Crystal record: MnFeCo20Pd2 (Amm2)

This crystal was built from FeCo10Ni (Pmm2; itself made from Co by substitution) by replacing 50% of the Fe by Mn in an ordered pattern, then replacing Ni by Pd.

PBEsol: plane-wave DFT, gave the structure
HSE06: hybrid DFT, at the PBEsol geometry
SevenNet-0: machine-learned potential, relaxed for itself

Computing times, on virtual CPUs of a shared AMD EPYC server
Method | k-points | One run
PBEsol | 7×7×3 | 2.5 min on 4 CPUs
HSE06 | 7×7×3 | 11 min on 16 CPUs
SevenNet-0 | n/a | under 1 s on 1 CPU
One run is the wall time to compute the 24-atom cell from scratch, at fixed geometry with those k-points, plus any analysis of its bands, orbitals and charges, which differs between methods.

The formation energy's elemental references include antiferromagnetic fcc Mn. HSE06 tends to make a metal's bands too wide and its moments too large, so a GGA is often nearer to measurement. The density of states is a broadened average over interpolated bands, and can be 20% or more from the value at the Fermi level itself. The spins were started parallel, and another order may lie lower. A review of the runs doubts the density of states, spin moment per atom and formation energy from PBEsol, as the run may have ended in a false, metastable or unconverged electronic or spin state.

Orthorhombic, Amm2 (No. 38), with a = 12.116 Å, b = 5.004 Å, c = 8.596 Å
Mn 2b (1/2, 0, 0.086)
Fe 2b (1/2, 0, 0.586)
Co 4c (0.3338, 0, 0.914), 4c (0.3350, 0, 0.415), 8f (0.1706, 1/4, 0.336), 2a (0, 0, 0.916), 2a (0, 0, 0.416), 4e (1/2, 0.251, 0.337), 8f (0.3332, 0.250, 0.166), 4c (0.1749, 0, 0.082), 4c (0.1750, 0, 0.582)
Pd 4d (0, 0.250, 0.164)

Formation energy (eV/atom): PBEsol gives 0.067, SevenNet-0 gives 0.034
Spin moment per atom (μB): PBEsol gives 1.53, HSE06 gives 1.89
Volume per atom (Å³): PBEsol gives 10.86, SevenNet-0 gives 11.26
Density of states within 0.4 eV of E_F (states/eV per atom): PBEsol gives 1.16, HSE06 gives 0.30

It has no band gap in PBEsol, and the states at the Fermi level are mainly Co d. It has none in HSE06 either. r2SCAN in a DFT program has no result, as its relaxation didn't settle in 14 steps.

At 0 K, SevenNet-0 finds it unstable, with imaginary vibration at the zone centre (down to 50i cm⁻¹). In PBEsol it is unstable against its elements.